Relaxed structures: GeBiTe3

Sheets with different numbers of (001) layers were taken from layered GeBiTe3, stacked as in the bulk. Indices refer to the conventional cell of the ordered crystal (P-1). Each sheet stands free in vacuum, and its atoms and in-plane lattice relaxed.

GeBiTe3 (P21/m), relaxed in rVV10 (our DFT code):
{"group": "P2_1/m", "cell": {"a": 7.343, "b": 4.335, "c": 10.439, "beta": 99.72}, "sites": [["Bi", "2e", 0.1399, 0.25, 0.1803], ["Ge", "2e", 0.3381, 0.25, 0.7722], ["Te", "2e", 0.0191, 0.75, 0.3689], ["Te", "2e", 0.2699, 0.75, 0.9879], ["Te", "2e", 0.4689, 0.75, 0.6318]]}

GeBiTe3 (P21/m), relaxed in LDA (VASP):
{"group": "P2_1/m", "cell": {"a": 7.064, "b": 4.206, "c": 10.047, "beta": 100.8}, "sites": [["Bi", "2e", 0.1432, 0.25, 0.1826], ["Ge", "2e", 0.3445, 0.25, 0.7803], ["Te", "2e", 0.0217, 0.75, 0.3721], ["Te", "2e", 0.2789, 0.75, 0.9886], ["Te", "2e", 0.4595, 0.75, 0.6285]]}

A sheet of GeBiTe3 (P21/m), 1 layer, relaxed in r2SCAN+rVV10 (our DFT code):
10
Lattice="7.3051 0 0 0 4.0616 0 0 0 20.603" pbc="T T F"
Te 0.538 3.046 6.492
Te 4.07 1.015 6.605
Ge 2.788 3.046 7.965
Bi 6.64 1.015 8.437
Te 1.976 1.015 10.086
Te 5.329 3.046 10.517
Bi 0.665 3.046 12.166
Ge 4.517 1.015 12.638
Te 3.235 3.046 13.998
Te 6.767 1.015 14.111

A sheet of GeBiTe3 (P21/m), 1 layer, relaxed in rVV10 (our DFT code):
10
Lattice="7.3601 0 0 0 4.189 0 0 0 20.603" pbc="T T F"
Te 0.569 3.142 6.434
Te 4.161 1.047 6.501
Ge 2.904 3.142 7.919
Bi 6.714 1.047 8.396
Te 2.013 1.047 10.159
Te 5.347 3.142 10.444
Bi 0.646 3.142 12.207
Ge 4.456 1.047 12.684
Te 3.199 3.142 14.102
Te 6.791 1.047 14.169

A sheet of GeBiTe3 (P21/m), 1 layer, relaxed in LDA (VASP):
10
Lattice="7.1685 0 0 0 4.0511 0 0 0 20.603" pbc="T T F"
Te 0.704 3.038 6.589
Te 4.05 1.013 6.686
Ge 2.915 3.038 8.193
Bi 6.571 1.013 8.409
Te 1.982 1.013 10.191
Te 5.187 3.038 10.412
Bi 0.598 3.038 12.194
Ge 4.253 1.013 12.41
Te 3.119 3.038 13.917
Te 6.465 1.013 14.014
